Relaxed structures: SrCu2O3

Films of SrCu2O3 with (100) faces were cut to different thicknesses. Each has the bulk's composition, and bare surfaces. Indices refer to the conventional cell of the ordered crystal (Pmmn). The in-plane lattice was held at the bulk's, and all atoms relaxed.

The (100) surface of SrCu2O3 (Pmmn), 4.0 Å film, relaxed in r2SCAN:
12
Lattice="11.4451 0 0 0 3.5129 0 0 0 14.9892" pbc="T T F"
O 2.043 0 6.359
O 9.402 0 6.359
Sr 0 1.756 6.472
Cu 3.834 0 6.697
Cu 7.612 0 6.697
O 5.723 0 6.852
O 0 0 8.138
Cu 1.889 0 8.293
Cu 9.556 0 8.293
Sr 5.723 1.756 8.518
O 3.679 0 8.63
O 7.766 0 8.63

The (100) surface of SrCu2O3 (Pmmn), 6.0 Å film, relaxed in r2SCAN (doubtful):
18
Lattice="11.4451 0 0 0 3.5129 0 0 0 16.9785" pbc="T T F"
O 5.723 0.002 6.479
O 1.972 0.001 6.591
Cu 3.869 0.001 6.562
Cu 7.576 0.001 6.562
O 9.473 0.001 6.591
Sr 0 1.757 6.594
O 0 0.001 8.489
Cu 1.931 0.001 8.489
O 3.848 0 8.489
O 7.597 0 8.489
Cu 9.514 0.001 8.489
Sr 5.723 1.757 8.489
O 1.972 0.001 10.387
Cu 3.869 0.001 10.417
Cu 7.576 0.001 10.417
O 9.473 0.001 10.387
Sr 0 1.757 10.384
O 5.723 0.002 10.5

The (100) surface of SrCu2O3 (Pmmn), 8.0 Å film, relaxed in r2SCAN:
24
Lattice="11.4451 0 0 0 3.5129 0 0 0 18.9677" pbc="T T F"
Cu 3.858 0 6.488
Cu 7.587 0 6.488
O 1.989 0 6.588
O 5.723 0 6.556
O 9.457 0 6.588
Sr 0 1.756 6.578
Sr 5.723 1.757 8.351
O 0 3.512 8.411
Cu 1.909 0 8.462
Cu 9.536 0 8.462
O 3.772 0 8.644
O 7.674 0 8.644
O 1.951 0 10.324
O 9.494 0 10.324
Cu 3.814 0 10.506
Cu 7.632 0 10.506
O 5.723 0 10.557
Sr 0 1.756 10.616
O 0 0 12.411
O 3.734 0 12.379
O 7.711 0 12.379
Sr 5.723 1.757 12.39
Cu 1.864 0 12.48
Cu 9.581 0 12.48

The (100) surface of SrCu2O3 (Pmmn), 9.9 Å film, relaxed in PBE:
30
Lattice="11.5467 0 0 0 3.5763 0 0 0 20.957" pbc="T T F"
Cu 3.889 3.574 6.339
Cu 7.658 3.574 6.339
O 5.773 0.054 6.399
O 2.013 3.551 6.547
O 9.534 3.551 6.547
Sr 0 1.741 6.597
Sr 5.773 1.803 8.235
O 0 3.516 8.463
Cu 1.974 3.527 8.469
Cu 9.573 3.527 8.469
O 3.864 3.569 8.621
O 7.683 3.569 8.621
Cu 3.949 0.053 10.478
Cu 7.598 0.053 10.478
O 5.773 0.557 10.478
Sr 0 1.725 10.478
O 2.029 3.493 10.478
O 9.518 3.493 10.478
O 3.864 3.569 12.335
O 7.683 3.569 12.335
O 0 3.516 12.494
Cu 1.974 3.527 12.488
Cu 9.573 3.527 12.488
Sr 5.773 1.803 12.722
Sr 0 1.741 14.36
O 2.013 3.551 14.41
O 9.534 3.551 14.41
O 5.773 0.054 14.558
Cu 3.889 3.574 14.618
Cu 7.658 3.574 14.618

The (100) surface of SrCu2O3 (Pmmn), 9.9 Å film, relaxed in r2SCAN:
30
Lattice="11.4451 0 0 0 3.5129 0 0 0 20.957" pbc="T T F"
Cu 3.853 0.008 6.487
O 5.723 0.05 6.54
Cu 7.592 0.008 6.487
Sr 0 1.73 6.601
O 1.972 3.501 6.608
O 9.473 3.501 6.608
Sr 5.723 1.782 8.355
O 0 3.474 8.485
Cu 1.923 3.483 8.498
Cu 9.522 3.483 8.498
O 3.788 3.506 8.626
O 7.657 3.506 8.626
Cu 3.868 0.013 10.478
Cu 7.577 0.013 10.478
O 5.723 0.265 10.478
Sr 0 1.719 10.478
O 1.973 3.467 10.478
O 9.472 3.467 10.478
O 3.788 3.506 12.331
O 7.657 3.506 12.331
O 0 3.474 12.472
Cu 1.923 3.483 12.459
Cu 9.522 3.483 12.459
Sr 5.723 1.782 12.602
O 1.972 3.501 14.349
O 9.473 3.501 14.349
O 5.723 0.05 14.417
Sr 0 1.73 14.356
Cu 3.853 0.008 14.47
Cu 7.592 0.008 14.47
